Relaxed structures: In6AlAs7

In In6AlAs7, one In atom in 12 (site 2 of 6) was replaced by Ti, Ga or Cd. All runs used one cell of 28 atoms, in which the atoms and the lattice relaxed.

In6AlAs7 (P1), relaxed in r2SCAN:
28
Lattice="-0.0006 -8.5487 -0.0025 9.3076 -2.1366 -0.0004 -3.9185 4.2769 9.7056" pbc="T T T"
As 9.128 -6.412 0.043
As 9.129 -2.137 0.044
Al 7.832 -8.548 0.344
Al 7.832 -4.274 0.345
As 3.375 -6.411 1.361
As 3.376 -2.137 1.362
In 1.879 -4.274 1.721
In 1.879 0.001 1.723
As 6.903 -8.547 2.63
As 6.903 -4.273 2.631
In 5.406 -6.41 3.041
In 5.406 -2.135 3.042
As 0.977 -4.273 4.197
As 0.977 0.001 4.198
In -0.525 -6.41 4.496
In -0.524 -2.136 4.498
As 4.468 -6.41 5.507
As 4.469 -2.136 5.508
In 2.986 -4.273 5.905
In 2.986 0.002 5.906
As -1.458 -2.135 6.968
As -1.458 2.139 6.969
In -2.954 -4.272 7.35
In -2.954 0.002 7.352
As 2.084 -4.271 8.394
As 2.084 0.003 8.395
In 0.556 -2.134 8.675
In 0.556 2.141 8.676

In6AlAs7 (P1), relaxed in PBEsol:
28
Lattice="-0.0013 -8.5199 -0.0047 9.2849 -2.1286 -0.0015 -3.9093 4.2647 9.6859" pbc="T T T"
As 9.111 -6.389 0.04
As 9.111 -2.129 0.042
Al 7.814 -8.519 0.34
Al 7.815 -4.259 0.342
As 3.369 -6.389 1.356
As 3.369 -2.129 1.358
In 1.874 -4.259 1.717
In 1.875 0.001 1.719
As 6.885 -8.517 2.626
As 6.886 -4.257 2.628
In 5.39 -6.387 3.034
In 5.391 -2.127 3.036
As 0.976 -4.258 4.185
As 0.976 0.002 4.188
In -0.527 -6.387 4.486
In -0.526 -2.127 4.488
As 4.458 -6.387 5.493
As 4.459 -2.127 5.496
In 2.975 -4.256 5.892
In 2.976 0.003 5.894
As -1.454 -2.126 6.951
As -1.454 2.134 6.953
In -2.949 -4.256 7.334
In -2.949 0.004 7.337
As 2.075 -4.254 8.371
As 2.076 0.006 8.373
In 0.551 -2.124 8.655
In 0.552 2.136 8.657

Ti substituting for In (site 2 of 6) in In6AlAs7 (P1), 1 in 12, spin-polarized, relaxed in r2SCAN:
28
Lattice="-0.0006 -8.5211 -0.0014 9.291 -2.1297 -0.0093 -3.9212 4.2619 9.6902" pbc="T T T"
As 9.123 -6.396 0.04
As 9.109 -2.123 0.046
Al 7.812 -8.514 0.349
Al 7.823 -4.266 0.358
As 3.456 -6.39 1.433
As 3.372 -2.13 1.354
In 1.888 -4.269 1.721
In 1.888 0.01 1.719
As 6.821 -8.435 2.615
As 6.83 -4.349 2.626
Ti 5.384 -6.391 3.043
In 5.409 -2.132 3.028
As 0.968 -4.264 4.187
As 0.943 0.008 4.18
In -0.562 -6.377 4.478
In -0.546 -2.139 4.492
As 4.5 -6.391 5.397
As 4.453 -2.128 5.487
In 2.983 -4.27 5.878
In 2.972 0.013 5.875
As -1.459 -2.132 6.975
As -1.469 2.134 6.956
In 6.319 -6.39 7.33
In -2.96 0.002 7.341
As 2.085 -4.267 8.364
As 2.089 0.009 8.369
In 0.565 -2.129 8.674
In 0.546 2.132 8.656

Ti substituting for In (site 2 of 6) in In6AlAs7 (P1), 1 in 12, spin-polarized, relaxed in PBEsol:
28
Lattice="-0.0009 -8.4916 -0.0024 9.2604 -2.122 -0.0132 -3.912 4.2481 9.6483" pbc="T T T"
As 9.096 -6.374 0.033
As 9.08 -2.116 0.041
Al 7.788 -8.483 0.344
Al 7.8 -4.253 0.357
As 3.361 -2.123 1.346
As 3.447 -6.367 1.438
In 1.881 -4.253 1.713
In 1.882 0.009 1.709
As 6.787 -8.387 2.603
As 6.797 -4.35 2.618
Ti 5.358 -6.368 3.026
In 5.396 -2.124 3.01
As 0.963 -4.249 4.168
As 0.935 0.007 4.16
In -0.565 -6.354 4.453
In -0.548 -2.133 4.473
As 4.488 -6.368 5.358
As 4.437 -2.119 5.459
In 2.975 -4.255 5.847
In 2.961 0.014 5.844
As -1.455 -2.123 6.95
As -1.469 2.126 6.922
In -2.962 -4.245 7.307
In -2.952 0.003 7.309
As 2.071 -4.253 8.32
As 2.077 0.011 8.327
In 0.566 -2.121 8.641
In 0.54 2.126 8.615

Ga substituting for In (site 2 of 6) in In6AlAs7 (P1), 1 in 12, relaxed in r2SCAN:
28
Lattice="-0.0003 -8.5069 -0.0022 9.2577 -2.1264 0.0038 -3.8934 4.2559 9.6505" pbc="T T T"
As 9.101 -6.39 0.068
As 9.068 -2.118 0.076
Al 7.773 -8.489 0.367
Al 7.789 -4.272 0.379
As 3.482 -6.382 1.439
As 3.358 -2.124 1.351
In 1.91 -4.277 1.726
In 1.898 0.025 1.719
As 6.777 -8.41 2.633
As 6.783 -4.349 2.645
Ga 5.383 -6.379 3.027
In 5.377 -2.126 3.026
As 0.969 -4.255 4.175
As 0.922 0.004 4.16
In -0.567 -6.358 4.459
In -0.558 -2.146 4.478
As 4.499 -6.385 5.347
As 4.443 -2.119 5.478
In 2.998 -4.273 5.837
In 2.968 0.023 5.826
As -1.454 2.134 6.938
As -1.446 -2.131 6.964
In 6.29 -6.379 7.301
In -2.939 0.003 7.316
As 2.101 -4.26 8.323
As 2.109 0.012 8.33
In 0.591 -2.123 8.645
In 0.567 2.129 8.624

Ga substituting for In (site 2 of 6) in In6AlAs7 (P1), 1 in 12, relaxed in PBEsol:
28
Lattice="-0.0009 -8.4792 -0.0043 9.2372 -2.1188 0.0018 -3.886 4.2441 9.6336" pbc="T T T"
As 9.086 -6.368 0.062
As 9.053 -2.111 0.073
Al 7.757 -8.461 0.364
Al 7.774 -4.257 0.378
As 3.353 -2.116 1.348
As 3.473 -6.36 1.432
In 1.905 -4.264 1.721
In 1.894 0.027 1.714
As 6.76 -8.382 2.628
As 6.768 -4.333 2.642
Ga 5.368 -6.357 3.021
In 5.366 -2.118 3.019
As 0.921 0.005 4.15
As 0.969 -4.24 4.164
In -0.568 -6.336 4.449
In -0.56 -2.138 4.47
As 4.487 -6.364 5.338
As 4.434 -2.11 5.466
In 2.989 -4.259 5.827
In 2.956 0.025 5.816
As -1.443 -2.123 6.949
As -1.45 2.13 6.924
In 6.272 -6.356 7.286
In -2.935 0.005 7.301
As 2.092 -4.244 8.303
As 2.102 0.015 8.311
In 0.586 -2.113 8.628
In 0.563 2.124 8.608

Cd substituting for In (site 2 of 6) in In6AlAs7 (P1), 1 in 12, relaxed in r2SCAN:
28
Lattice="0.0057 -8.5042 0.0055 9.3545 -2.1322 -0.0101 -3.9529 4.2484 9.697" pbc="T T T"
As 9.17 -6.378 0.026
As 9.186 -2.136 0.019
Al 7.871 -4.247 0.347
Al 7.883 -8.521 0.351
As 3.392 -6.375 1.382
As 3.393 -2.128 1.372
In 1.881 -4.268 1.708
In 1.888 0.015 1.709
As 6.952 -8.498 2.623
As 6.943 -4.266 2.618
Cd 5.429 -6.386 3.041
In 5.457 -2.13 3.031
As 0.988 -4.253 4.197
As 1.007 -0.006 4.199
In -0.531 -6.393 4.477
In -0.54 -2.121 4.47
As 4.49 -6.382 5.494
As 4.482 -2.135 5.493
In 2.994 -4.278 5.92
In 3.005 0.011 5.926
As -1.469 -2.133 6.947
As -1.469 2.124 6.952
In 6.363 -6.389 7.322
In -2.978 -0.006 7.34
As 2.074 -4.249 8.404
As 2.066 -0.015 8.4
In 0.516 -2.134 8.695
In 0.539 2.121 8.673

Cd substituting for In (site 2 of 6) in In6AlAs7 (P1), 1 in 12, relaxed in PBEsol:
28
Lattice="0.0108 -8.4872 0.0076 9.3018 -2.1336 -0.0085 -3.9316 4.24 9.6578" pbc="T T T"
As 9.123 -6.372 0.027
As 9.138 -2.137 0.02
Al 7.845 -8.511 0.357
Al 7.831 -4.245 0.352
As 3.384 -6.362 1.387
As 3.376 -2.125 1.37
In 1.875 -4.262 1.704
In 1.882 0.013 1.704
As 6.905 -8.474 2.622
As 6.892 -4.272 2.616
Cd 5.405 -6.378 3.031
In 5.436 -2.129 3.018
As 0.984 -4.246 4.182
As 1.001 -0.007 4.183
In -0.524 -6.383 4.46
In -0.536 -2.118 4.452
As 4.471 -6.372 5.461
As 4.457 -2.134 5.469
In 2.983 -4.274 5.898
In 2.992 0.008 5.903
As -1.462 -2.13 6.919
As -1.463 2.12 6.922
In 6.329 -6.384 7.294
In -2.96 -0.007 7.31
As 2.062 -4.242 8.37
As 2.051 -0.018 8.364
In 0.535 2.114 8.64
In 0.513 -2.133 8.661
